Computed properties of IrPd2PtGe2 (P4/nmm)

IrPd2PtGe2 was built from IrPd2NiGe2 (P4/nmm; itself made from PdNiGe by substitution) by replacing Ni by Pt.

Our DFT code relaxed the cell in PBEsol, with our DFT code's soft PAW datasets, plane waves to 420 eV, Gaussian smearing of 0.1 eV. A copy was also relaxed with the machine-learned potential MACE-MPA-0.

Computing times, on virtual CPUs of a shared Intel Xeon (Granite Rapids) server
Method | k-points | One run
PBEsol (our DFT code) | 8×8×3 | 1.8 min on 1 CPU
r2SCAN (VASP) | 8×8×3 | not given
MACE-MPA-0 | n/a | under 1 s on 1 CPU
One run is the wall time to compute the 12-atom cell from scratch, at fixed geometry with those k-points, plus any analysis of its bands, orbitals and charges, which differs between methods.

The density of states is a broadened average over interpolated bands, and can be 20% or more from the value at the Fermi level itself.

The crystal is tetragonal (P4/nmm). Its primitive cell in POSCAR format:
IrPd2PtGe2
1.0
3.8279 0 0
0 3.8279 0
0 0 12.6711
Pt Ge Pd Ir
2 4 4 2
Direct
0.5 0.5 0.5
0 0 0.5
0.5 0 0.1244
0 0.5 0.3686
0.5 0 0.6314
0 0.5 0.8756
0.5 0 0.3144
0 0.5 0.1823
0.5 0 0.8177
0 0.5 0.6856
0.5 0.5 0
0 0 0

Formation energy (eV/atom): PBEsol gives −0.366, MACE-MPA-0 gives −0.352
Volume per atom (Å³): PBEsol gives 15.47, MACE-MPA-0 gives 16.17
Density of states within 0.4 eV of E_F (states/eV per atom): PBEsol gives 0.42

It has no band gap in PBEsol, and the states at the Fermi level are mainly Ir d and Pd d.

At 0 K, MACE-MPA-0 finds almost no stiffness against one strain.